Hexagonal Sc3Cu3SiGe2 from first principles

The starting structure is a calculated one from the Open Quantum Materials Database.

Method
We optimised the atoms and lattice with plane-wave r2SCAN, keeping the symmetry. For comparison we relaxed it with the hybrid HSE06, PBEsol and the machine-learned potential PET-OMat-S.

Computing times, on virtual CPUs of a shared AMD EPYC server
Method | k-points | One run
r2SCAN | 5×5×8 | 39 s on 1 CPU
PBEsol | 5×5×8 | 29 s on 1 CPU
r2SCAN+D3(BJ) | 5×5×8 | 27 s on 1 CPU
HSE06 | 5×5×8 | 68 s on 4 CPUs
PET-OMat-S | n/a | under 1 s on 1 CPU
One run is the wall time to compute the 9-atom cell from scratch, at fixed geometry with those k-points, plus any analysis of its bands, orbitals and charges, which differs between methods.

HSE06 tends to make a metal's bands too wide and its moments too large, so a GGA is often nearer to measurement. The density of states is a broadened average over interpolated bands, and can be 20% or more from the value at the Fermi level itself.

Structure
data_Sc3Cu3SiGe2
_symmetry_space_group_name_H-M 'P-62m'
_symmetry_Int_Tables_number 189
_cell_length_a 6.471
_cell_length_b 6.471
_cell_length_c 3.931
_cell_angle_alpha 90
_cell_angle_beta 90
_cell_angle_gamma 120
loop_
_atom_site_label
_atom_site_fract_x
_atom_site_fract_y
_atom_site_fract_z
Si1 0 0 0
Sc1 0 0.4271 0
Cu1 0 0.7645 0.5
Ge1 0.3333 0.6667 0.5

Properties
Formation energy (eV/atom): r2SCAN gives −0.725, HSE06 gives −0.742, PBEsol gives −0.728, PET-OMat-S gives −0.662
Volume per atom (Å³): r2SCAN gives 15.84, HSE06 gives 16.07, PBEsol gives 15.46, PET-OMat-S gives 16.08
Bulk modulus (GPa): PBEsol gives 120, PET-OMat-S gives 108
Density of states at E_F (states/eV per atom): r2SCAN gives 0.16, HSE06 gives 0.11, PBEsol gives 0.18
Shear modulus (GPa): PBEsol gives 80, PET-OMat-S gives 70
Debye temperature from elasticity (K): PBEsol gives 486, PET-OMat-S gives 456
Highest phonon at Γ (cm⁻¹): HSE06 gives 303, PBEsol gives 312, PET-OMat-S gives 295

It has no band gap in r2SCAN. It has none in HSE06 either.

Stability
At 0 K, r2SCAN finds no imaginary vibration in a supercell of 108 atoms.